Computed properties of Mn2NiAuBi2 (R3m)

This crystal was derived from Mn2NiAuSb2 (R3m; itself made from NiMnSb by substitution) by replacing Sb by Bi.

The geometry is from PBE (VASP, 500 eV cutoff) under symmetry constraints. Values from the machine-learned potential PET-OMat-S follow a separate relaxation.

Computing times, on virtual CPUs of a shared server
Method | k-points | One run
PBE (VASP) | 10×10×10 | 3.1 min on 8 CPUs
LAK (VASP) | 10×10×10 | 17 min on 12 CPUs
PET-OMat-S | n/a | under 1 s on 1 CPU
One run is the wall time to compute the 6-atom cell from scratch, at fixed geometry with those k-points, plus any analysis of its bands, orbitals and charges, which differs between methods.

The density of states is a broadened average over interpolated bands, and can be 20% or more from the value at the Fermi level itself. The formation energy's elemental references include antiferromagnetic fcc Mn. Bulk Mn2NiAuBi2 was computed with parallel spins. At its relaxed geometry under PBE, one antiparallel start ends about 95 meV per magnetic atom higher, and no other order was tried.

Trigonal, R3m (No. 160, hexagonal axes), with a = 4.474 Å, c = 22.251 Å
Mn 3a (0, 0, 0.6184), 3a (0, 0, 0.1296)
Ni 3a (0, 0, 0.5025)
Bi 3a (0, 0, 0.8679), 3a (0, 0, 0.3843)
Au 3a (0, 0, 0.9972)

Formation energy (eV/atom): PBE gives 0.087, PET-OMat-S gives 0.097
Spin moment per atom (μB): PBE gives 1.50
Volume per atom (Å³): PBE gives 21.43, PET-OMat-S gives 21.43
Bulk modulus (GPa): PET-OMat-S gives 75
Density of states at E_F (states/eV per atom): PBE gives 0.24

It has no band gap in PBE.

At 0 K, PET-OMat-S finds no imaginary vibration in a supercell of 24 atoms. In PBE it is unstable against its elements.